Crystal record: Ni2NBr (P-4m2)

Ni2NBr was built from Ni2NF (C2; itself made from CuO by substitution) by replacing F by Br.

How was it computed?
The geometry is from PBEsol (GPAW, 850 eV cutoff) under symmetry constraints. Values from the machine-learned potential PET-OMAD-S follow a separate relaxation.

Computing times, on virtual CPUs of a shared server
Method | k-points | One run
PBEsol (GPAW) | 13×13×6 | 8.6 min on 2 CPUs
revTPSS (VASP) | 13×13×6 | not given
PET-OMAD-S | n/a | under 1 s on 1 CPU
One run is the wall time to compute the 4-atom cell from scratch, at fixed geometry with those k-points, plus any analysis of its bands, orbitals and charges, which differs between methods.

A machine-learned potential finds that this structure, once disturbed, distorts and gains at least 185 meV per atom. The density of states is a broadened average over interpolated bands, and can be 20% or more from the value at the Fermi level itself. The properties listed below are for a state with no moment on Ni. The formation energy's elemental references include the Br2 molecule.

Where are the atoms?
The crystal is tetragonal (P-4m2). Its primitive cell in JSON:
{"lattice_angstrom": [[2.2765, -2.277, 0.0478], [2.2765, 2.277, 0.0478], [-0.1176, 0.0, 5.6045]], "species": ["N", "Br", "Ni", "Ni"], "fractional": [[0.5, 0.5, 0.5], [0.5, 0.5, 0.0], [0.5, 0.0, 0.3548], [0.0, 0.5, 0.6452]]}

What does the calculation predict?
Property | PBEsol | PET-OMAD-S
Formation energy (eV/atom) | 0.154 | n/a
Volume per atom (Å³) | 14.53 | 14.58
Density of states at E_F (states/eV per atom) | 0.72 | n/a
Highest phonon at Γ (cm⁻¹) | n/a | 606

It has no band gap in PBEsol, and the states at the Fermi level are mainly Ni d. Local-orbital LDA in the program CP2K disagrees on the formation energy, giving −0.012 eV/atom.

What is known of its stability?
At 0 K, local-orbital LDA in the program CP2K finds no imaginary vibration at the zone centre, though PET-OMAD-S finds it unstable against strain. In PBEsol it is unstable against its elements.